Relaxed structures: Rh2NiAl3

Films of Rh2NiAl3 with (110) faces were cut to different thicknesses. Each has the bulk's composition, and bare surfaces. The in-plane lattice was held at the bulk's, and all atoms relaxed.

The (110) surface of Rh2NiAl3 (P4/mmm), 4.2 Å film, relaxed in r2SCAN:
12
Lattice="8.7144 0 0 0 4.1894 0 0 0 15.0892" pbc="T T F"
Al 1.434 0 6.471
Al 4.357 0 6.497
Al 7.281 0 6.471
Rh 2.849 2.095 6.53
Rh 5.865 2.095 6.53
Ni 0 2.095 6.647
Ni 0 0 8.442
Rh 2.849 0 8.559
Rh 5.865 0 8.559
Al 1.434 2.095 8.619
Al 4.357 2.095 8.592
Al 7.281 2.095 8.619

The (110) surface of Rh2NiAl3 (P4/mmm), 4.2 Å film, relaxed in PBEsol:
12
Lattice="8.7232 0 0 0 4.1784 0 0 0 15.0892" pbc="T T F"
Al 1.436 0 6.452
Al 4.362 0 6.48
Al 7.287 0 6.452
Rh 2.854 2.089 6.543
Rh 5.869 2.089 6.543
Ni 0 2.089 6.659
Ni 0 0 8.43
Rh 2.854 0 8.547
Rh 5.869 0 8.547
Al 1.436 2.089 8.637
Al 4.362 2.089 8.609
Al 7.287 2.089 8.637

The (110) surface of Rh2NiAl3 (P4/mmm), 6.3 Å film, relaxed in r2SCAN:
18
Lattice="8.7144 0 0 0 4.1894 0 0 0 17.1784" pbc="T T F"
Al 1.388 0 6.432
Al 4.357 0 6.436
Al 7.327 0 6.432
Rh 2.845 2.095 6.566
Rh 5.869 2.095 6.566
Ni 0 2.095 6.659
Ni 0 0 8.589
Rh 2.856 0 8.589
Rh 5.858 0 8.589
Al 1.417 2.095 8.589
Al 4.357 2.095 8.589
Al 7.297 2.095 8.589
Ni 0 2.095 10.52
Rh 2.845 2.095 10.613
Rh 5.869 2.095 10.613
Al 1.388 0 10.747
Al 4.357 0 10.743
Al 7.327 0 10.747

The (110) surface of Rh2NiAl3 (P4/mmm), 6.3 Å film, relaxed in PBEsol:
18
Lattice="8.7232 0 0 0 4.1784 0 0 0 17.1784" pbc="T T F"
Al 1.395 0 6.429
Al 4.362 0 6.428
Al 7.329 0 6.429
Rh 2.851 2.089 6.573
Rh 5.872 2.089 6.573
Ni 0 2.089 6.657
Ni 0 0 8.589
Rh 2.86 0 8.589
Rh 5.863 0 8.589
Al 1.416 2.089 8.589
Al 4.362 2.089 8.589
Al 7.307 2.089 8.589
Ni 0 2.089 10.521
Rh 2.851 2.089 10.605
Rh 5.872 2.089 10.605
Al 1.395 0 10.75
Al 7.329 0 10.75
Al 4.362 0 10.751

The (110) surface of Rh2NiAl3 (P4/mmm), 8.4 Å film, relaxed in r2SCAN:
24
Lattice="8.7144 0 0 0 4.1894 0 0 0 19.2676" pbc="T T F"
Al 1.393 0 6.439
Al 4.357 0 6.414
Al 7.322 0 6.439
Ni 0 2.095 6.635
Rh 2.833 2.095 6.56
Rh 5.882 2.095 6.56
Al 4.357 2.095 8.544
Ni 0 0 8.643
Rh 2.863 0 8.621
Rh 5.851 0 8.621
Al 1.405 2.095 8.574
Al 7.309 2.095 8.574
Ni 0 2.095 10.625
Rh 2.863 2.095 10.647
Rh 5.851 2.095 10.647
Al 1.405 0 10.694
Al 4.357 0 10.724
Al 7.309 0 10.694
Ni 0 0 12.632
Rh 2.833 0 12.707
Rh 5.882 0 12.707
Al 1.393 2.095 12.828
Al 7.322 2.095 12.828
Al 4.357 2.095 12.854

The (110) surface of Rh2NiAl3 (P4/mmm), 8.4 Å film, relaxed in PBEsol:
24
Lattice="8.7232 0 0 0 4.1784 0 0 0 19.2676" pbc="T T F"
Al 1.4 0 6.433
Al 4.362 0 6.403
Al 7.324 0 6.433
Ni 0 2.089 6.637
Rh 2.839 2.089 6.571
Rh 5.884 2.089 6.571
Ni 0 0 8.64
Rh 2.867 0 8.622
Rh 5.856 0 8.622
Al 1.407 2.089 8.579
Al 4.362 2.089 8.552
Al 7.317 2.089 8.579
Ni 0 2.089 10.628
Rh 2.867 2.089 10.646
Rh 5.856 2.089 10.646
Al 1.407 0 10.689
Al 4.362 0 10.716
Al 7.317 0 10.689
Ni 0 0 12.631
Rh 2.839 0 12.697
Rh 5.884 0 12.697
Al 1.4 2.089 12.834
Al 7.324 2.089 12.834
Al 4.362 2.089 12.864
